Relaxed structures: K2NaIrCl6

One point defect at a time was put into K2NaIrCl6: K vacancy; Na-on-K antisite; H interstitial. The perfect cell has 30 atoms. Its lattice was held, and the atoms relaxed.

K2NaIrCl6 (I4/m), relaxed in r2SCAN (VASP):
{"group": "I4/m", "cell": {"a": 6.977, "c": 10.29}, "sites": [["Cl", "4e", 0, 0, 0.2699], ["Cl", "8h", 0.1754, 0.2894, 0.5], ["Ir", "2b", 0, 0, 0.5], ["K", "4d", 0, 0.5, 0.25], ["Na", "2a", 0, 0, 0]]}

K2NaIrCl6 (I4/m), relaxed in PBEsol (VASP):
{"group": "I4/m", "cell": {"a": 6.933, "c": 10.285}, "sites": [["Cl", "4e", 0, 0, 0.2719], ["Cl", "8h", 0.1694, 0.2918, 0.5], ["Ir", "2b", 0, 0, 0.5], ["K", "4d", 0, 0.5, 0.25], ["Na", "2a", 0, 0, 0]]}

A neutral K vacancy in K2NaIrCl6 (I4/m), 30-atom cell, spin-polarized, relaxed in r2SCAN (VASP):
{"group": "I-4", "cell": {"a": 6.977, "c": 30.869}, "sites": [["Cl", "4e", 0, 0, 0.0889], ["Cl", "4e", 0, 0, 0.2406], ["Cl", "4e", 0, 0, 0.4233], ["Cl", "8g", 0.1734, 0.7097, 0.8352], ["Cl", "8g", 0.1755, 0.714, 0.1647], ["Cl", "8g", 0.1757, 0.7112, 0.4998], ["Ir", "2b", 0, 0, 0.5], ["Ir", "4e", 0, 0, 0.1656], ["K", "2d", 0, 0.5, 0.75], ["K", "4f", 0, 0.5, 0.0839], ["K", "4f", 0, 0.5, 0.5831], ["Na", "2a", 0, 0, 0], ["Na", "4e", 0, 0, 0.3289]]}

A neutral K vacancy in K2NaIrCl6 (I4/m), 30-atom cell, spin-polarized, relaxed in PBEsol (VASP):
{"group": "I-4", "cell": {"a": 6.933, "c": 30.854}, "sites": [["Cl", "4f", 0, 0.5, 0.174], ["Cl", "4f", 0, 0.5, 0.5104], ["Cl", "4f", 0, 0.5, 0.6614], ["Cl", "8g", 0.1683, 0.2086, 0.5859], ["Cl", "8g", 0.1697, 0.209, 0.2498], ["Cl", "8g", 0.1711, 0.2118, 0.9141], ["Ir", "2c", 0, 0.5, 0.25], ["Ir", "4f", 0, 0.5, 0.5853], ["K", "2b", 0, 0, 0.5], ["K", "4e", 0, 0, 0.1663], ["K", "4e", 0, 0, 0.3328], ["Na", "2d", 0, 0.5, 0.75], ["Na", "4f", 0, 0.5, 0.0771]]}

A neutral Na-on-K antisite in K2NaIrCl6 (I4/m), 30-atom cell, relaxed in r2SCAN (VASP):
30
Lattice="-6.9773 0 0 0 -6.9773 0 3.4886 -3.4886 15.4344" pbc="T T T"
Na -0.064 -0.12 0.049
Cl -2.297 -5.596 0.11
Ir -3.523 -3.582 0.067
Cl -1.529 -2.397 0.606
Cl -4.006 -3.782 2.37
K -3.674 -7.057 2.549
Na 0.082 -3.754 2.712
Cl 0.072 -6.608 2.76
Cl -5.816 -1.965 4.909
Cl -2.043 -8.094 4.966
Ir -0.008 -6.894 5.104
Na -3.486 -3.422 5.081
Cl -1.176 -4.84 5.195
Cl -4.951 -5.713 5.3
Cl -0.075 -7.107 7.469
K -3.408 -6.962 7.733
K 0.05 -3.367 7.7
Cl -3.387 -3.348 7.922
Cl 1.47 -4.683 10.17
Cl 2.252 -8.411 10.294
Na -0.004 -6.945 10.33
Cl -2.246 -5.452 10.281
Ir -3.5 -3.448 10.291
Cl -1.491 -9.185 10.418
Cl -3.628 -3.549 12.658
K -3.488 -6.858 12.838
K -0.022 -3.43 12.914
Cl 0.36 -6.848 13.167
Cl -1.985 -8.32 15.056
Cl -1.27 -5.058 15.404

A neutral Na-on-K antisite in K2NaIrCl6 (I4/m), 30-atom cell, relaxed in PBEsol (VASP):
30
Lattice="-6.9328 0 0 0 -6.9328 0 3.4664 -3.4664 15.4272" pbc="T T T"
Na -0.062 -0.123 0.049
Cl -2.314 -5.575 0.122
Ir -3.5 -3.563 0.07
Cl -1.523 -2.408 0.622
Cl -4.001 -3.772 2.347
K -3.672 -7.011 2.555
Na 0.072 -3.712 2.695
Cl 0.044 -6.558 2.781
Cl -5.819 -1.966 4.888
Cl -2.049 -8.013 4.969
Ir -0.016 -6.856 5.103
Na -3.471 -3.406 5.076
Cl -1.144 -4.809 5.226
Cl -4.916 -5.715 5.288
Cl -0.068 -7.086 7.444
K -3.37 -6.924 7.715
K 0.054 -3.34 7.699
Cl -3.368 -3.33 7.938
Cl 1.447 -4.602 10.18
Cl 2.287 -8.335 10.287
Na 0.01 -6.885 10.339
Cl -2.27 -5.432 10.265
Ir -3.47 -3.422 10.285
Cl -1.455 -9.165 10.398
Cl -3.587 -3.517 12.63
K -3.46 -6.808 12.818
K -0.019 -3.394 12.919
Cl 0.387 -6.803 13.192
Cl -1.974 -8.245 15.025
Cl -1.23 -5.02 15.398

A neutral H interstitial in K2NaIrCl6 (I4/m), 30-atom cell, spin-polarized, relaxed in r2SCAN (VASP):
31
Lattice="-6.9773 0 0 0 -6.9773 0 3.4886 -3.4886 15.4344" pbc="T T T"
Cl -2.075 -5.574 0.24
K 0.084 -3.777 2.275
Cl -3.619 -3.423 2.268
Cl 0.421 -0.628 2.252
K -3.493 -7.123 2.473
H -0.03 -7.323 3.865
Cl -1.227 -4.713 4.943
Cl -5.013 -5.486 5.118
Na -3.521 -3.216 5.126
Cl -2.043 -7.919 5.244
Ir -0.015 -6.675 5.35
Cl -5.688 -1.652 5.674
K -3.625 -6.754 7.77
Cl -0.414 -6.621 7.799
K -0.132 -3.327 7.841
Cl -3.307 -3.565 7.911
Cl 2.116 -8.472 10.003
Cl 1.473 -4.745 10.133
Ir -3.557 -3.439 10.264
Cl -1.606 -9.107 10.421
Na -0.06 -6.915 10.396
Cl -2.264 -5.386 10.565
Cl -3.823 -3.311 12.594
K 0.012 -3.515 12.736
K -3.437 -7.132 12.828
Cl 0.338 -7.353 13.008
Cl -1.205 -5.208 14.973
Na -3.415 -3.656 15.155
Cl -1.853 -8.465 15.258
Ir 0.094 -7.135 15.334
Cl 2.042 -5.839 15.363

A neutral H interstitial in K2NaIrCl6 (I4/m), 30-atom cell, spin-polarized, relaxed in PBEsol (VASP):
31
Lattice="-6.9328 0 0 0 -6.9328 0 3.4664 -3.4664 15.4272" pbc="T T T"
Cl -2.103 -5.613 0.193
Cl -3.576 -3.494 2.235
K 0.118 -3.824 2.273
Cl 0.449 -0.711 2.255
K -3.462 -7.13 2.446
H -0.003 -7.215 3.882
Cl -1.183 -4.612 4.952
Cl -4.972 -5.434 5.089
Na -3.5 -3.146 5.134
Cl -2.038 -7.78 5.252
Ir -0.014 -6.574 5.375
Cl 1.262 -1.577 5.745
K -3.649 -6.671 7.746
Cl -0.463 -6.495 7.789
K -0.174 -3.286 7.824
Cl -3.311 -3.515 7.928
Cl 2.157 -8.377 10.028
Cl 1.418 -4.649 10.114
Ir -3.545 -3.416 10.259
Cl -1.575 -9.107 10.433
Na -0.065 -6.877 10.378
Cl -2.325 -5.386 10.523
Cl -3.8 -3.313 12.572
K -3.428 -7.116 12.805
K 0.022 -3.479 12.762
Cl 0.347 -7.305 13.006
Cl -1.123 -5.179 15
Cl -1.855 -8.398 15.207
Na -3.383 -3.681 15.157
Ir 0.106 -7.13 15.317
Cl 2.07 -5.898 15.381
